Relaxed structures: Ba2H3I

The amount of Sr in Ba2H3I was varied, by putting it in place of one Ba atom in cells of 54, 24 and 12 atoms. In each cell the atoms and the lattice relaxed.

Ba2H3I (P-3m1), relaxed in WC (ABINIT):
{"group": "P-3m1", "cell": {"a": 4.443, "c": 7.947}, "sites": [["Ba", "2d", "1/3", "2/3", 0.8141], ["H", "1a", 0, 0, 0], ["H", "2d", "1/3", "2/3", 0.1438], ["I", "1b", 0, 0, 0.5]]}

Ba2H3I (P-3m1), relaxed in TM (VASP):
{"group": "P-3m1", "cell": {"a": 4.466, "c": 7.966}, "sites": [["Ba", "2d", "1/3", "2/3", 0.8151], ["H", "1a", 0, 0, 0], ["H", "2d", "1/3", "2/3", 0.1462], ["I", "1b", 0, 0, 0.5]]}

Ba2H3I (P-3m1), relaxed in r2SCAN50 (VASP):
{"group": "P-3m1", "cell": {"a": 4.495, "c": 8.028}, "sites": [["Ba", "2d", "1/3", "2/3", 0.8155], ["H", "1a", 0, 0, 0], ["H", "2d", "1/3", "2/3", 0.146], ["I", "1b", 0, 0, 0.5]]}

Sr substituting for Ba in Ba2H3I (P-3m1), 5.56% Sr, relaxed in HSE06 (VASP):
{"group": "R3m", "cell": {"a": 13.454, "c": 24.218}, "sites": [["Ba", "3a", 0, 0, 0.5067], ["Ba", "3a", 0, 0, 0.8388], ["Ba", "9b", 0.1105, 0.5553, 0.0499], ["Ba", "9b", 0.1108, 0.5554, 0.383], ["Ba", "9b", 0.1108, 0.2217, 0.0499], ["Ba", "18c", 0.0022, 0.3352, 0.839], ["H", "3a", 0, 0, 0.0684], ["H", "3a", 0, 0, 0.3983], ["H", "3a", 0, 0, 0.7299], ["H", "9b", 0.1058, 0.2116, 0.1593], ["H", "9b", 0.111, 0.5555, 0.159], ["H", "9b", 0.1111, 0.2221, 0.8255], ["H", "9b", 0.2198, 0.4396, 0.1121], ["H", "9b", 0.2208, 0.4416, 0.7769], ["H", "9b", 0.2221, 0.4442, 0.4441], ["H", "18c", 0.0004, 0.3335, 0.0632], ["I", "9b", 0.2176, 0.1088, 0.2766], ["I", "9b", 0.2218, 0.1109, 0.9443], ["I", "9b", 0.2219, 0.4439, 0.2777], ["Sr", "3a", 0, 0, 0.1699]]}

Sr substituting for Ba in Ba2H3I (P-3m1), 5.56% Sr, relaxed in PBEsol (Quantum ESPRESSO):
{"group": "R3m", "cell": {"a": 13.275, "c": 23.747}, "sites": [["Ba", "3a", 0, 0, 0.1739], ["Ba", "3a", 0, 0, 0.506], ["Ba", "9b", 0.1108, 0.5554, 0.7161], ["Ba", "9b", 0.1108, 0.2216, 0.7158], ["Ba", "9b", 0.1109, 0.5555, 0.0491], ["Ba", "18c", 0.0022, 0.3353, 0.5063], ["H", "3a", 0, 0, 0.0644], ["H", "3a", 0, 0, 0.3962], ["H", "3a", 0, 0, 0.7348], ["H", "9b", 0.1058, 0.2117, 0.8262], ["H", "9b", 0.1108, 0.5554, 0.8262], ["H", "9b", 0.111, 0.5555, 0.1591], ["H", "9b", 0.2203, 0.4406, 0.7785], ["H", "9b", 0.2213, 0.4426, 0.4438], ["H", "9b", 0.2221, 0.4443, 0.1108], ["H", "18c", 0, 0.3337, 0.3963], ["I", "9b", 0.2169, 0.1084, 0.9432], ["I", "9b", 0.2219, 0.4438, 0.9444], ["I", "9b", 0.222, 0.111, 0.6109], ["Sr", "3a", 0, 0, 0.8373]]}

Sr substituting for Ba in Ba2H3I (P-3m1), 5.56% Sr, relaxed in r2SCAN (VASP):
{"group": "R3m", "cell": {"a": 13.48, "c": 24.202}, "sites": [["Ba", "3a", 0, 0, 0.1734], ["Ba", "3a", 0, 0, 0.5055], ["Ba", "9b", 0.1106, 0.5553, 0.7165], ["Ba", "9b", 0.1108, 0.2216, 0.7165], ["Ba", "9b", 0.1109, 0.5554, 0.0496], ["Ba", "18c", 0.0022, 0.3352, 0.5057], ["H", "3a", 0, 0, 0.0646], ["H", "3a", 0, 0, 0.3962], ["H", "3a", 0, 0, 0.735], ["H", "9b", 0.1057, 0.2114, 0.8263], ["H", "9b", 0.1109, 0.5555, 0.826], ["H", "9b", 0.1111, 0.2221, 0.4924], ["H", "9b", 0.2199, 0.4398, 0.7787], ["H", "9b", 0.2209, 0.4418, 0.4437], ["H", "9b", 0.2221, 0.4442, 0.1107], ["H", "18c", 0.0004, 0.3334, 0.7295], ["I", "9b", 0.2176, 0.1088, 0.9433], ["I", "9b", 0.2218, 0.1109, 0.6109], ["I", "9b", 0.2219, 0.4438, 0.9444], ["Sr", "3a", 0, 0, 0.8369]]}

Sr substituting for Ba in Ba2H3I (P-3m1), 5.56% Sr, relaxed in TM (VASP):
{"group": "R3m", "cell": {"a": 13.353, "c": 23.843}, "sites": [["Ba", "3a", 0, 0, 0.1734], ["Ba", "3a", 0, 0, 0.5056], ["Ba", "9b", 0.1107, 0.5553, 0.7164], ["Ba", "9b", 0.1108, 0.2215, 0.7162], ["Ba", "9b", 0.111, 0.5555, 0.0493], ["Ba", "18c", 0.002, 0.3352, 0.506], ["H", "3a", 0, 0, 0.063], ["H", "3a", 0, 0, 0.3952], ["H", "3a", 0, 0, 0.7346], ["H", "9b", 0.1062, 0.2123, 0.827], ["H", "9b", 0.1109, 0.5554, 0.1596], ["H", "9b", 0.111, 0.5555, 0.8271], ["H", "9b", 0.2206, 0.4413, 0.7785], ["H", "9b", 0.2217, 0.4433, 0.4436], ["H", "9b", 0.2222, 0.1111, 0.4443], ["H", "18c", 0, 0.3332, 0.7289], ["I", "9b", 0.2173, 0.1087, 0.9433], ["I", "9b", 0.2219, 0.1109, 0.6109], ["I", "9b", 0.2219, 0.4438, 0.9444], ["Sr", "3a", 0, 0, 0.8374]]}

Sr substituting for Ba in Ba2H3I (P-3m1), 5.56% Sr, relaxed in r2SCAN50 (VASP):
{"group": "R3m", "cell": {"a": 13.42, "c": 23.902}, "sites": [["Ba", "3a", 0, 0, 0.507], ["Ba", "3a", 0, 0, 0.839], ["Ba", "9b", 0.1107, 0.5554, 0.0497], ["Ba", "9b", 0.1108, 0.2217, 0.0495], ["Ba", "9b", 0.1109, 0.5554, 0.3826], ["Ba", "18c", 0.0022, 0.3353, 0.8393], ["H", "3a", 0, 0, 0.0674], ["H", "3a", 0, 0, 0.3973], ["H", "3a", 0, 0, 0.7286], ["H", "9b", 0.1057, 0.2114, 0.1603], ["H", "9b", 0.1108, 0.5554, 0.1602], ["H", "9b", 0.1111, 0.5555, 0.4932], ["H", "9b", 0.2202, 0.4404, 0.1121], ["H", "9b", 0.2211, 0.4423, 0.777], ["H", "9b", 0.2222, 0.4444, 0.4441], ["H", "18c", 0.0004, 0.3334, 0.0621], ["I", "9b", 0.2175, 0.1088, 0.2767], ["I", "9b", 0.2219, 0.4437, 0.2777], ["I", "9b", 0.2219, 0.1109, 0.9442], ["Sr", "3a", 0, 0, 0.1703]]}

Sr substituting for Ba in Ba2H3I (P-3m1), 12.5% Sr, relaxed in HSE06 (VASP):
{"group": "P3m1", "cell": {"a": 8.934, "c": 8.047}, "sites": [["Ba", "1c", "2/3", "1/3", 0.8131], ["Ba", "3d", 0.1677, 0.3353, 0.8171], ["Ba", "3d", 0.334, 0.167, 0.184], ["H", "1a", 0, 0, 0.0071], ["H", "1b", "1/3", "2/3", 0.8723], ["H", "1c", "2/3", "1/3", 0.1429], ["H", "3d", 0.1735, 0.3471, 0.1459], ["H", "3d", 0.3319, 0.1659, 0.8562], ["H", "3d", 0.5016, 0.0031, 0.9969], ["I", "1a", 0, 0, 0.5002], ["I", "3d", 0.0068, 0.5034, 0.4958], ["Sr", "1b", "1/3", "2/3", 0.177]]}

Sr substituting for Ba in Ba2H3I (P-3m1), 12.5% Sr, relaxed in PBEsol (Quantum ESPRESSO):
{"group": "P3m1", "cell": {"a": 8.814, "c": 7.89}, "sites": [["Ba", "1c", "2/3", "1/3", 0.8099], ["Ba", "3d", 0.1677, 0.3354, 0.8156], ["Ba", "3d", 0.3338, 0.1669, 0.1857], ["H", "1a", 0, 0, 0.005], ["H", "1b", "1/3", "2/3", 0.8721], ["H", "1c", "2/3", "1/3", 0.1423], ["H", "3d", 0.1735, 0.347, 0.1474], ["H", "3d", 0.3326, 0.1663, 0.8552], ["H", "3d", 0.5009, 0.0018, 0.998], ["I", "1a", 0, 0, 0.5005], ["I", "3d", 0.008, 0.504, 0.4951], ["Sr", "1b", "1/3", "2/3", 0.1793]]}

Sr substituting for Ba in Ba2H3I (P-3m1), 12.5% Sr, relaxed in r2SCAN (VASP):
{"group": "P3m1", "cell": {"a": 8.95, "c": 8.042}, "sites": [["Ba", "1c", "2/3", "1/3", 0.8125], ["Ba", "3d", 0.1677, 0.3354, 0.8169], ["Ba", "3d", 0.3339, 0.1669, 0.1841], ["H", "1a", 0, 0, 0.0072], ["H", "1b", "1/3", "2/3", 0.872], ["H", "1c", "2/3", "1/3", 0.1436], ["H", "3d", 0.1737, 0.3474, 0.1467], ["H", "3d", 0.332, 0.166, 0.8552], ["H", "3d", 0.5014, 0.0028, 0.997], ["I", "1a", 0, 0, 0.5003], ["I", "3d", 0.0069, 0.5035, 0.4956], ["Sr", "1b", "1/3", "2/3", 0.1779]]}

Sr substituting for Ba in Ba2H3I (P-3m1), 12.5% Sr, relaxed in r2SCAN50 (VASP):
{"group": "P3m1", "cell": {"a": 8.923, "c": 7.987}, "sites": [["Ba", "1c", "2/3", "1/3", 0.8122], ["Ba", "3d", 0.1656, 0.3313, 0.8165], ["Ba", "3d", 0.5003, 0.0006, 0.1843], ["H", "1a", 0, 0, 0.8709], ["H", "1b", "1/3", "2/3", 0.0066], ["H", "1c", "2/3", "1/3", 0.1462], ["H", "3d", 0.0014, 0.5007, 0.8527], ["H", "3d", 0.1597, 0.3195, 0.1487], ["H", "3d", 0.3366, 0.1683, 0.9972], ["I", "1b", "1/3", "2/3", 0.5], ["I", "3d", 0.3264, 0.1632, 0.4958], ["Sr", "1a", 0, 0, 0.1785]]}

Sr substituting for Ba in Ba2H3I (P-3m1), 25% Sr, relaxed in HSE06 (VASP):
12
Lattice="2.2164 3.839 0 -4.4329 0 0 0 0 16.0164" pbc="T T T"
H 0 0 0.047
H -2.216 1.28 1.236
Sr 0 2.559 1.457
I 0 0 3.873
Ba -2.216 1.28 6.457
H 0 2.559 6.806
H 0 0 7.96
H -2.216 1.28 9.109
Ba 0 2.559 9.452
I 0 0 12.04
Ba -2.216 1.28 14.618
H 0 2.559 15.035

Sr substituting for Ba in Ba2H3I (P-3m1), 25% Sr, relaxed in PBEsol (Quantum ESPRESSO):
12
Lattice="2.1855 3.7853 0 -4.3709 0 0 0 0 15.7215" pbc="T T T"
H 0 0 0.058
H -2.185 1.262 1.228
Sr 0 2.524 1.446
I 0 0 3.791
Ba -2.185 1.262 6.318
H 0 2.524 6.676
H 0 0 7.808
H -2.185 1.262 8.938
Ba 0 2.524 9.29
I 0 0 11.818
Ba -2.185 1.262 14.337
H 0 2.524 14.76

Sr substituting for Ba in Ba2H3I (P-3m1), 25% Sr, relaxed in r2SCAN (VASP):
12
Lattice="2.2202 3.8455 0 -4.4405 0 0 0 0 16.0119" pbc="T T T"
H 0 0 0.055
H -2.22 1.282 1.239
Sr 0 2.564 1.459
I 0 0 3.871
Ba -2.22 1.282 6.452
H 0 2.564 6.795
H 0 0 7.957
H -2.22 1.282 9.114
Ba 0 2.564 9.45
I 0 0 12.036
Ba -2.22 1.282 14.611
H 0 2.564 15.027

Sr substituting for Ba in Ba2H3I (P-3m1), 25% Sr, relaxed in WC (ABINIT):
12
Lattice="2.1875 3.7889 0 -4.3751 0 0 0 0 15.7359" pbc="T T T"
H 0 0 0.061
H -2.188 1.263 1.23
Sr 0 2.526 1.444
I 0 0 3.792
Ba -2.188 1.263 6.321
H 0 2.526 6.68
H 0 0 7.817
H -2.188 1.263 8.948
Ba 0 2.526 9.301
I 0 0 11.831
Ba -2.188 1.263 14.35
H 0 2.526 14.773

Sr substituting for Ba in Ba2H3I (P-3m1), 25% Sr, relaxed in TM (VASP):
12
Lattice="2.1994 3.8094 0 -4.3987 0 0 0 0 15.7896" pbc="T T T"
H 0 0 0.06
H -2.199 1.27 1.24
Sr 0 2.54 1.446
I 0 0 3.815
Ba -2.199 1.27 6.356
H 0 2.54 6.688
H 0 0 7.846
H -2.199 1.27 9.002
Ba 0 2.54 9.325
I 0 0 11.867
Ba -2.199 1.27 14.399
H 0 2.54 14.799

Sr substituting for Ba in Ba2H3I (P-3m1), 25% Sr, relaxed in r2SCAN50 (VASP):
12
Lattice="2.2081 3.8245 0 -4.4161 0 0 0 0 15.9347" pbc="T T T"
H 0 0 0.048
H -2.208 1.275 1.243
Sr 0 2.55 1.453
I 0 0 3.854
Ba -2.208 1.275 6.42
H 0 2.55 6.748
H 0 0 7.926
H -2.208 1.275 9.084
Ba 0 2.55 9.407
I 0 0 11.978
Ba -2.208 1.275 14.538
H 0 2.55 14.942
